Monoclinic In3Al2P2N2As from first principles

This crystal was modelled from In3Al2N4As (R3m; itself made from InN by substitution) by replacing 50% of the N by P in an ordered pattern.

How was it computed?
VASP relaxed the cell in r2SCAN, with PBE PAW potentials (N, Al, P, As, In_d), a 520 eV cutoff, Gaussian smearing of 0.1 eV. A copy was also relaxed with PBEsol (VASP) and the machine-learned potential PET-OMAD-S.

Computing times, on virtual CPUs of a shared Intel Xeon server
Method | k-points | One run
r2SCAN (VASP) | 9×5×2 | not given
r2SCAN (GPAW) | 9×5×2 | 22 min on 8 CPUs
PBEsol (VASP) | 9×5×2 | not given
HSE06 (VASP) | 5×3×1 | not given
PET-OMAD-S | n/a | under 1 s on 1 CPU
One run is the wall time to compute the 20-atom cell from scratch, at fixed geometry with those k-points, plus any analysis of its bands, orbitals and charges, which differs between methods.

The formation energy's elemental references include orthorhombic P.

Where are the atoms?
The crystal is monoclinic (Pm). Its primitive cell in POSCAR format:
In3Al2P2N2As
1.0
-1.9068 -3.3026 0
-5.7026 3.2924 -0.0257
1.8482 -1.067 -15.5103
P N Al As In
4 4 4 2 6
Direct
0 0.0487 0.1329
0 0.8424 0.5522
0 0.2552 0.7478
0 0.6529 0.9631
0.5 0.5266 0.1306
0.5 0.3576 0.5446
0.5 0.7533 0.7584
0.5 0.1592 0.958
0 0.0353 0.9869
0.5 0.4615 0.0066
0 0.7985 0.404
0.5 0.318 0.4229
0.5 0.9603 0.3521
0 0.4468 0.354
0.5 0.855 0.1816
0 0.418 0.1862
0 0.2223 0.5865
0.5 0.6792 0.6171
0.5 0.0823 0.8111
0 0.6267 0.8032

What does the calculation predict?
Property | r2SCAN | PBEsol | PET-OMAD-S
Formation energy (eV/atom) | −0.347 | −0.214 | −0.216
Volume per atom (Å³) | 19.48 | 19.33 | 19.36
Bulk modulus (GPa) | n/a | n/a | 88

It has no band gap in r2SCAN.

What is known of its stability?
At 0 K, PET-OMAD-S finds no imaginary vibration in a supercell of 80 atoms. Its r2SCAN energy of mixing from In3Al2N4As and In3Al2P4As in the R3m structure is +104 meV/atom.